Crystal record: Bi3SbSe2Te4 (Pm)

The starting structure is that of Bi2Te3 (R-3m), with 1/4 of the Bi replaced by Sb and 1/3 of the Te replaced by Se in one ordered arrangement.

How was it computed?
The geometry is from PBE+D3(BJ) (VASP, 450 eV cutoff) under symmetry constraints. Single-point runs followed with the hybrid HSE06@PBE (GPAW). Values from the machine-learned potential MACE-MPA-0+D3(BJ) follow a separate relaxation.

Computing times, on virtual CPUs of a shared server
Method | k-points | One run
PBE+D3(BJ) (VASP) | 3×6×3 | not given
GLLB-SC (GPAW) | 3×6×3 | 81 s on 4 CPUs
HSE06@PBE (GPAW) | 2×3×2 | 1.7 min on 4 CPUs
MACE-MPA-0+D3(BJ) | n/a | under 1 s on 1 CPU
One run is the wall time to compute the 10-atom cell from scratch, at fixed geometry with those k-points, plus any analysis of its bands, orbitals and charges, which differs between methods.

Spin-orbit coupling is left out of the properties listed below, though the crystal holds Bi and Te.

Where are the atoms?
data_Bi3SbSe2Te4
_symmetry_space_group_name_H-M 'Pm'
_symmetry_Int_Tables_number 6
_cell_length_a 7.405
_cell_length_b 4.271
_cell_length_c 10.2
_cell_angle_alpha 90
_cell_angle_beta 104.14
_cell_angle_gamma 90
loop_
_atom_site_label
_atom_site_fract_x
_atom_site_fract_y
_atom_site_fract_z
Se1 0.2085 0 0.6436
Se2 0.4957 0.5 0.9984
Sb1 0.108 0.5 0.7943
Te1 0.7991 0 0.3769
Te2 0.0034 0 0.9878
Te3 0.2875 0.5 0.3713
Te4 0.7135 0.5 0.6331
Bi1 0.5871 0 0.8083
Bi2 0.4056 0 0.1958
Bi3 0.8915 0.5 0.1905

What does the calculation predict?
Property | PBE+D3(BJ) | HSE06@PBE | MACE-MPA-0+D3(BJ)
Band gap (eV) | 0.12 | 0.33 | n/a
Formation energy (eV/atom) | −0.251 | n/a | −0.283
Volume per atom (Å³) | 31.28 | n/a | 31.60
Bulk modulus (GPa) | n/a | n/a | 36

The PBE+D3(BJ) gap is so narrow that the bands may be crossed or inverted.

What is known of its stability?
At 0 K, MACE-MPA-0+D3(BJ) finds no imaginary vibration in a supercell of 80 atoms.